Relaxed structures: HfTaMoC3

Shear strain was applied to HfTaMoC3 between [1-100] and [11-20]. The strain is the decrease of the right angle between them, in hundredths of a radian. Only the atoms relaxed in the strained cells.

HfTaMoC3 (P3m1), unstable to distortion according to a learned potential, relaxed in r2SCAN (VASP):
{"group": "P3m1", "cell": {"a": 3.18, "c": 7.716}, "sites": [["C", "1a", 0, 0, 0.1592], ["C", "1b", "1/3", "2/3", 0.5094], ["C", "1c", "2/3", "1/3", 0.8321], ["Hf", "1c", "2/3", "1/3", 0.3384], ["Mo", "1a", 0, 0, 0.6713], ["Ta", "1b", "1/3", "2/3", 0.9896]]}

HfTaMoC3 (P3m1), unstable to distortion according to a learned potential, relaxed in PBEsol (GPAW):
{"group": "P3m1", "cell": {"a": 3.158, "c": 7.687}, "sites": [["C", "1a", 0, 0, 0.1583], ["C", "1b", "1/3", "2/3", 0.5122], ["C", "1c", "2/3", "1/3", 0.8299], ["Hf", "1c", "2/3", "1/3", 0.3378], ["Mo", "1a", 0, 0, 0.6706], ["Ta", "1b", "1/3", "2/3", 0.9911]]}

HfTaMoC3 (P3m1), +1.5% shear strain between [1-100] and [11-20], relaxed in r2SCAN (VASP):
6
Lattice="2.7654 1.6103 0 -2.7415 1.569 0 0 0 7.7174" pbc="T T T"
C 0.93 1.597 1.229
Hf -0.906 1.584 2.611
C 0 0.001 3.931
Mo 0.93 1.598 5.18
C -0.906 1.582 6.422
Ta 0.024 3.175 7.637

HfTaMoC3 (P3m1), +1.5% shear strain between [1-100] and [11-20], relaxed in PBEsol (GPAW):
6
Lattice="2.7466 1.5994 0 -2.7229 1.5584 0 0 0 7.6872" pbc="T T T"
C 0.923 1.586 1.217
Hf -0.9 1.573 2.597
C 0 0.001 3.938
Mo 0.923 1.586 5.155
C -0.9 1.571 6.38
Ta 0.024 3.156 7.618

HfTaMoC3 (P3m1), +3% shear strain between [1-100] and [11-20], relaxed in r2SCAN (VASP):
6
Lattice="2.7773 1.631 0 -2.7296 1.5484 0 0 0 7.7174" pbc="T T T"
C 0.942 1.605 1.229
Hf -0.894 1.579 2.611
C 0 0.002 3.932
Mo 0.942 1.607 5.18
C -0.894 1.574 6.421
Ta 0.047 3.172 7.638

HfTaMoC3 (P3m1), +3% shear strain between [1-100] and [11-20], relaxed in PBEsol (GPAW):
6
Lattice="2.7584 1.6199 0 -2.711 1.5379 0 0 0 7.6872" pbc="T T T"
C 0.936 1.593 1.217
Hf -0.888 1.567 2.597
C 0 0.002 3.938
Mo 0.935 1.594 5.156
C -0.888 1.563 6.379
Ta 0.047 3.154 7.618

HfTaMoC3 (P3m1), +4.5% shear strain between [1-100] and [11-20], relaxed in r2SCAN (VASP):
6
Lattice="2.7892 1.6516 0 -2.7177 1.5277 0 0 0 7.7174" pbc="T T T"
C 0.954 1.613 1.229
Hf -0.881 1.574 2.611
C 0.001 0.002 3.932
Mo 0.954 1.616 5.181
C -0.883 1.566 6.421
Ta 0.07 3.168 7.638

HfTaMoC3 (P3m1), +4.5% shear strain between [1-100] and [11-20], relaxed in PBEsol (GPAW):
6
Lattice="2.7702 1.6404 0 -2.6992 1.5174 0 0 0 7.6872" pbc="T T T"
C 0.948 1.601 1.217
Hf -0.876 1.562 2.597
C 0 0.003 3.938
Mo 0.947 1.601 5.157
C -0.877 1.555 6.379
Ta 0.07 3.152 7.618
